LiZnVF6 (P42nm)

The starting structure is that of LiZnRhF6 (P42nm), with Rh replaced by V.

VASP relaxed the atoms and the lattice in PBE+U, with PBE PAW potentials (Li_sv, F, V_pv, Zn), a 520 eV cutoff, Gaussian smearing of 0.05 eV, U = 3.25 eV on V d and 5×5×3 k-points along the computed cell's own vectors. r2SCAN was run once at that geometry, with no U, from the same starting spins. The spins are collinear and spin–orbit coupling is left out, so no moment has an orbital part. An atom's moment is the part within a sphere round it, so the atoms' moments needn't add up to the cell's. In a test, such moments on V to Ni lay typically 0.2 to 0.4 μB from measured ordered moments. In a test, a search of spin orders like the one below ended with antiparallel spins for three in four known antiferromagnets, and with parallel ones for seven in eight ferromagnets.

Computing times, on virtual CPUs of a shared server
Method | k-points | Work | Runs | Total CPU time
PBE+U (VASP) | 5×5×3 | 1 cell of 18 atoms, relaxed | 3 | 25 min
r2SCAN (VASP) | 5×5×3 | 1 cell of 18 atoms, fixed geometry | 1 | 27 min
A total includes any relaxation, mostly from another method's geometry, and further runs for band edges, spin states, other properties or references, whose cells and meshes can differ.

The PBE+U formation energy is against the pure elements, each relaxed by the same method but with no U on V. It includes the fitted corrections of Wang et al. (2021) that the Materials Project uses: −0.462 eV for each F and −1.700 eV for each V. In a test on known compounds, such values lay typically 0.05 eV per atom from measured enthalpies, and over 0.18 in one case of ten. It doesn't show whether the crystal is stable against other compounds.

The crystal is tetragonal (P42nm). Its 18-atom cell in JSON:
{"lattice_angstrom": [[4.7407, 0.0, 0.0], [0.0, 4.7407, 0.0], [0.0, 0.0, 9.3731]], "species": ["Li", "Li", "F", "F", "F", "F", "F", "F", "F", "F", "F", "F", "F", "F", "V", "V", "Zn", "Zn"], "fractional": [[0.5, 0.5, 0.5005], [0.0, 0.0, 0.0005], [0.1942, 0.8058, 0.4939], [0.8058, 0.1942, 0.4939], [0.3058, 0.3058, 0.9939], [0.6942, 0.6942, 0.9939], [0.1948, 0.8052, 0.1727], [0.8052, 0.1948, 0.1727], [0.3052, 0.3052, 0.6727], [0.6948, 0.6948, 0.6727], [0.794, 0.206, 0.833], [0.206, 0.794, 0.833], [0.706, 0.706, 0.333], [0.294, 0.294, 0.333], [0.5, 0.5, 0.833], [0.0, 0.0, 0.333], [0.5, 0.5, 0.1674], [0.0, 0.0, 0.6674]]}

Spin moments in μB, in the same order of atoms:
PBE+U: 0.00 0.00 0.00 0.00 0.00 0.00 0.00 0.00 0.00 0.00 0.00 0.00 0.00 0.00 1.90 1.90 0.01 0.01
r2SCAN: 0.00 0.00 0.00 0.00 0.00 0.00 0.01 0.01 0.01 0.01 0.00 0.00 0.00 0.00 1.86 1.86 0.01 0.01

Property | Method and value
Net spin moment of the 18-atom cell | PBE+U gives 4.00 μB, r2SCAN gives 4.00 μB
Formation energy | PBE+U gives −3.034 eV/atom
Volume | PBE+U gives 11.70 Å³ per atom

In PBE+U the state given has parallel spins, and a gap at the computed k-points. Its spins started with sizes of 3 μB on V. The crystal was first relaxed from a start with parallel spins, and one other pattern of signs was then tried at that geometry. The first state is the one given. The other had antiparallel spins that cancel, and lay within 1 meV per atom of V of it, above or below. So small a difference leaves the true order open. The relaxation kept the symmetry of the atoms and their starting spins. Any distortions of under 0.02 Å were then averaged out.